CaEu2La3Zn3In3 (Imm2)

CaEu2La3Zn3In3 was modelled from CaLaZnIn (F-43m) by replacing 66.7% of the Ca by Eu in an ordered pattern.

We optimised the atoms and lattice with plane-wave PBEsol, keeping the symmetry. For comparison we relaxed it with the hybrid HSE12s and the machine-learned potential PET-OMat-S.

Computing times, on virtual CPUs of a shared AMD EPYC server
Method | k-points | One run
PBEsol | 6×6×6 | 1.7 min on 4 CPUs
r2SCAN | 6×6×6 | 4.5 min on 4 CPUs
HSE12s | 6×6×6 | 4 min on 16 CPUs
PET-OMat-S | n/a | under 1 s on 1 CPU
One run is the wall time to compute the 12-atom cell from scratch, at fixed geometry with those k-points, plus any analysis of its bands, orbitals and charges, which differs between methods.

PBEsol: Without U the 4f levels lie too near the Fermi level. HSE12s: An open 4f shell can settle in one of several states, which need not be the lowest. HSE12s tends to make a metal's bands too wide and its moments too large, so a GGA is often nearer to measurement. HSE12s is a refit of the screened hybrid HSE06, with more exact exchange of half the range. Bulk CaEu2La3Zn3In3 was computed with parallel spins. At its relaxed geometry under PBEsol, the lower of two antiparallel starts ends within 15 meV per magnetic atom, so the true order is left open.

data_CaEu2La3Zn3In3
_symmetry_space_group_name_H-M 'Imm2'
_symmetry_Int_Tables_number 44
_cell_length_a 5.349
_cell_length_b 16.087
_cell_length_c 7.581
_cell_angle_alpha 90
_cell_angle_beta 90
_cell_angle_gamma 90
loop_
_atom_site_label
_atom_site_fract_x
_atom_site_fract_y
_atom_site_fract_z
Eu1 0 0.1655 0.0002
Ca1 0 0.5 0.0002
Zn1 0 0.3347 0.7552
Zn2 0 0 0.7403
In1 0 0.3361 0.2446
In2 0 0 0.2602
La1 0 0.1691 0.4989
La2 0.5 0 0.0015

Method | Formation energy (eV/atom) | Spin moment per atom (μB) | Volume per atom (Å³) | Bulk modulus (GPa)
PBEsol | −0.388 | 1.22 | 27.18 | n/a
HSE12s | n/a | 1.20 | 29.82 | n/a
PET-OMat-S | −0.400 | n/a | 28.90 | 38

It has no band gap in PBEsol, and the states at the Fermi level are mainly Eu f and La d. It has none in HSE12s either.

At 0 K, PBEsol finds no imaginary vibration at the zone centre. Its PBEsol energy of mixing from CaLaZnIn and EuLaZnIn in the F-43m structure is +3 meV/atom.